Relaxed structures: Na4SnSe4

Films of Na4SnSe4 were cut with (001) or (101) faces. Each has the bulk's composition, and bare surfaces. The in-plane lattice was held at the bulk's, and all atoms relaxed.

Na4SnSe4 (P-421c), relaxed in PBEsol (GPAW):
{"group": "P-42_1c", "cell": {"a": 8.128, "c": 7.252}, "sites": [["Na", "8e", 0.0934, 0.3035, 0.5286], ["Se", "8e", 0.097, 0.7563, 0.1913], ["Sn", "2a", 0, 0, 0]]}

Na4SnSe4 (P-421c), relaxed in LDA (SIESTA):
{"group": "P-42_1c", "cell": {"a": 7.995, "c": 7.159}, "sites": [["Na", "8e", 0.0914, 0.304, 0.5285], ["Se", "8e", 0.1008, 0.7509, 0.1941], ["Sn", "2a", 0, 0, 0]]}

The (001) surface of Na4SnSe4 (P-421c), 10.9 Å film, relaxed in PBEsol (GPAW):
27
Lattice="8.1284 0 0 0 8.1284 0 0 0 23.0262" pbc="T T F"
Se 1.997 0.853 6.507
Se 6.132 7.275 6.507
Na 4.781 1.396 7.709
Na 3.347 6.732 7.709
Sn 0 0 7.787
Na 1.515 3.186 8.189
Na 6.613 4.942 8.189
Se 7.243 1.986 9.205
Se 0.885 6.142 9.205
Se 3.27 2.078 10.135
Se 4.859 6.051 10.135
Na 5.657 0.732 11.33
Na 2.472 7.397 11.33
Sn 4.064 4.064 11.513
Na 0.732 2.472 11.697
Na 7.397 5.657 11.697
Se 6.051 3.27 12.891
Se 2.078 4.859 12.891
Se 1.986 0.885 13.821
Se 6.142 7.243 13.821
Na 4.942 1.515 14.837
Na 3.186 6.613 14.837
Sn 0 0 15.24
Na 1.396 3.347 15.317
Na 6.732 4.781 15.317
Se 7.275 1.997 16.519
Se 0.853 6.132 16.519

The (001) surface of Na4SnSe4 (P-421c), 10.9 Å film, relaxed in LDA (SIESTA):
27
Lattice="7.9953 0 0 0 7.9953 0 0 0 23.0262" pbc="T T F"
Se 2.005 0.857 6.555
Se 5.99 7.139 6.555
Sn 0 0 7.838
Na 4.696 1.374 7.765
Na 3.3 6.621 7.765
Na 1.492 3.157 8.219
Na 6.503 4.838 8.219
Se 7.1 2 9.255
Se 0.896 5.995 9.255
Se 3.185 2.001 10.132
Se 4.81 5.994 10.132
Na 5.558 0.709 11.338
Na 2.438 7.287 11.338
Sn 3.998 3.998 11.513
Na 0.709 2.438 11.688
Na 7.287 5.558 11.688
Se 5.994 3.185 12.894
Se 2.001 4.81 12.894
Se 2 0.896 13.771
Se 5.995 7.1 13.771
Na 4.838 1.492 14.807
Na 3.157 6.503 14.807
Sn 0 0 15.188
Na 1.374 3.3 15.261
Na 6.621 4.696 15.261
Se 7.139 2.005 16.472
Se 0.857 5.99 16.472

The (101) surface of Na4SnSe4 (P-421c), 10.8 Å film, relaxed in PBEsol (GPAW):
36
Lattice="8.1284 0 0 0 10.8932 0 0 0 23.1204" pbc="T T F"
Se 0.688 5.896 6.453
Na 7.331 3.471 6.781
Na 5.65 8.928 7.069
Se 6.09 0.867 7.211
Na 2.99 4.686 7.843
Na 0.771 10.311 7.761
Se 2.023 2.01 8.199
Se 3.259 9.108 8.592
Sn 4.079 0.613 8.784
Sn 8.099 6.186 8.831
Se 6.123 4.587 9.216
Se 7.279 8.537 9.362
Na 7.333 1.852 9.776
Na 4.744 7.078 10.13
Se 1.93 5.722 10.399
Na 1.606 8.675 11.011
Se 4.827 1.212 11.147
Na 2.399 2.906 11.077
Se 0.763 0.644 11.973
Na 6.463 9.844 12.044
Na 5.67 4.075 12.109
Se 5.994 7.028 12.721
Na 0.679 5.672 12.99
Na 3.269 0.004 13.344
Se 3.215 4.213 13.759
Se 2.059 8.163 13.904
Sn 0.014 1.243 14.336
Sn 4.035 6.564 14.29
Se 7.323 3.642 14.528
Se 6.087 10.739 14.921
Na 7.055 8.064 15.277
Na 4.835 2.438 15.359
Se 2.026 0.99 15.91
Na 1.586 3.822 16.052
Na 3.267 9.279 16.34
Se 4.753 6.854 16.667

The (101) surface of Na4SnSe4 (P-421c), 10.8 Å film, relaxed in LDA (SIESTA):
36
Lattice="7.9953 0 0 0 10.7315 0 0 0 23.1204" pbc="T T F"
Se 0.787 5.801 6.507
Na 7.31 3.408 6.844
Na 5.512 8.807 7.118
Se 6.008 0.868 7.25
Na 0.715 10.194 7.812
Na 3.047 4.631 7.931
Se 1.922 2.044 8.268
Se 3.144 8.95 8.627
Sn 3.987 0.623 8.835
Sn 7.989 6.103 8.866
Se 5.987 4.497 9.21
Se 7.125 8.456 9.385
Na 7.203 1.837 9.801
Na 4.648 6.985 10.129
Se 1.939 5.647 10.477
Na 2.328 2.871 11.107
Na 1.555 8.542 11.051
Se 4.75 1.227 11.207
Se 0.752 0.602 11.913
Na 6.325 9.689 12.013
Na 5.553 4.018 12.069
Se 5.936 6.913 12.643
Na 0.65 5.575 12.992
Na 3.206 10.723 13.319
Se 3.127 4.105 13.736
Se 1.989 8.063 13.91
Sn 7.984 1.206 14.285
Sn 3.992 6.457 14.254
Se 7.142 3.611 14.493
Se 5.92 10.516 14.852
Na 7.044 7.93 15.19
Na 4.713 2.366 15.308
Se 2.011 0.961 15.87
Na 1.514 3.753 16.002
Na 3.313 9.152 16.277
Se 4.784 6.759 16.613
